Crystal record: TaNbSi (Fmmm)

The starting structure is a calculated one from the Alexandria database (agm001012852).

We optimised the atoms and lattice with plane-wave r2SCAN, keeping the symmetry. For comparison we relaxed it with the hybrid HSE06.

Computing times, on virtual CPUs of a shared AMD EPYC server
Method | k-points | One run
r2SCAN | 10×10×10 | 62 s on 1 CPU
r2SCAN+SOC | 10×10×10 | 65 s on 2 CPUs
HSE06 | 8×8×8 | 38 s on 6 CPUs
HISS | 8×8×8 | 40 s on 6 CPUs
PBEsol+DMFT (w2dynamics) | 8×8×8 | not given
One run is the wall time to compute the 6-atom cell from scratch, at fixed geometry with those k-points, plus any analysis of its bands, orbitals and charges, which differs between methods. DMFT's k-points and times are for primitive cells, which can have fewer atoms, and one run covers its bands and all the iterations of its loop.

The plasma energy is the unscreened one, from the bands' slopes on the Fermi surface, which was sampled on a fine grid of its own, and not on the k-mesh. It is not the plasmon's energy, which is shifted by transitions between bands. Among metals that have been measured, Drude fits to optical data mostly come within 10% of such values for simple and noble metals. They are up to about 40% lower for transition metals and their compounds, and lower still for strongly correlated ones. The mean over directions is a root mean square. Spin-orbit coupling can matter with Ta: in tests on metals with 5d elements, it lowered the plasma energy by 5% typically and 17% at most. The resistivity is only the part that phonons cause in a perfect, ordered crystal, by the Boltzmann equation with harmonic phonons and no thermal expansion. In tests, half of 74 compounds measured 1.1 to 2 times r2SCAN's value, or 1.2 to 2.1 times PBEsol's, in part from their defects. A quarter measured more, carbides often several times as much, and a few about a third less than was computed. Spin-orbit coupling is left out, and can matter with Ta: in tests with Ta, W, Re, Ir and Pt, leaving it out put the resistivity 4 to 36% low. The mean over directions is the inverse of the mean conductivity, and is near a polycrystal's value. HSE06 tends to make a metal's bands too wide and its moments too large, so a GGA is often nearer to measurement.

Orthorhombic, Fmmm (No. 69), with a = 5.072 Å, b = 8.738 Å, c = 8.748 Å
Si 8f (1/4, 1/4, 1/4)
Nb 8h (0, 0.336, 0)
Ta 8i (0, 0, 0.164)

Method | Formation energy (eV/atom) | Volume per atom (Å³) | Resistivity from phonons at 300 K (mean over directions), in μΩ cm | Drude plasma energy (mean over directions), in eV
r2SCAN | −0.621 | 16.15 | 40.8 | 3.21
HSE06 | −0.685 | 16.07 | n/a | n/a

It has no band gap in r2SCAN, and the states at the Fermi level are mainly Nb d and Ta d. It has none in HSE06 or HISS either. Dynamical mean-field theory (PBEsol+DMFT in w2dynamics; U = 3 eV and J = 0.48 eV on Nb d) describes the paramagnet at 600 K. Such results depend on U and J. The paramagnet is a Fermi liquid. It has a mass enhancement of 1.1 and no large unscreened d moment.

At 0 K, r2SCAN finds no imaginary vibration in a supercell of 48 atoms.